Hexagonal Cu3MnVSb4 from first principles

The starting structure is that of Cu3V2Sb4 (P63/mmc), with the V on one of its sites replaced by Mn.

VASP relaxed the atoms and the lattice in PBE, with PBE PAW potentials (V_pv, Mn_pv, Cu, Sb), a 520 eV cutoff, Gaussian smearing of 0.1 eV and 4×4×5 k-points along the computed cell's own vectors. The spins are collinear and spin–orbit coupling is left out, so no moment has an orbital part. An atom's moment is the part within a sphere round it, so the atoms' moments needn't add up to the cell's. In a test, such moments on V to Ni lay typically 0.2 to 0.4 μB from measured ordered moments. In a test, a search of spin orders like the one below ended with antiparallel spins for three in four known antiferromagnets, and with parallel ones for seven in eight ferromagnets.

Computing times, on virtual CPUs of a shared Intel Xeon server
Method | k-points | Work | Runs | Total CPU time
PBE (VASP) | 4×4×5 | 1 cell of 18 atoms, relaxed | 4 | 79 min
A total includes any relaxation, mostly from another method's geometry, and further runs for band edges, spin states, other properties or references, whose cells and meshes can differ.

The PBE formation energy is against the pure elements, each relaxed by the same method, and has no fitted corrections. In a test on known compounds, such values lay typically 0.05 eV per atom from measured enthalpies, and over 0.18 in one case of ten. It doesn't show whether the crystal is stable against other compounds.

The crystal is hexagonal, P63/mmc (No. 194), with a = 8.460 Å, c = 5.314 Å. These and the sites are of the conventional cell, and the computed one has 18 atoms.

Element | Site | Position | Spin moment in PBE (μB)
V | 2c | 1/3, 2/3, 1/4 | −0.06
Mn | 2a | 0, 0, 0 | 1.86
Cu | 6g | 0, 1/2, 0 | 0.01
Sb | 6h | 0.1526, 0.3052, 1/4 | −0.03
Sb | 2d | 2/3, 1/3, 1/4 | −0.01

Property | Method and value
Net spin moment of the 18-atom cell | PBE gives 3.45 μB
Formation energy | PBE gives −0.051 eV/atom
Volume | PBE gives 18.30 Å³ per atom

In PBE the state given has parallel spins, and no gap or one of under 0.1 eV. Its spins started with sizes of 2.5 μB on V and 4 μB on Mn. The crystal was first relaxed from a start with parallel spins, and one other pattern of signs was then tried at that geometry. The first state is the one given. The other had antiparallel spins that cancel, and lay 205 meV per atom of Mn above it. An order that wasn't tried may lie lower. The relaxation kept the symmetry of the atoms and their starting spins. Any distortions of under 0.02 Å were then averaged out.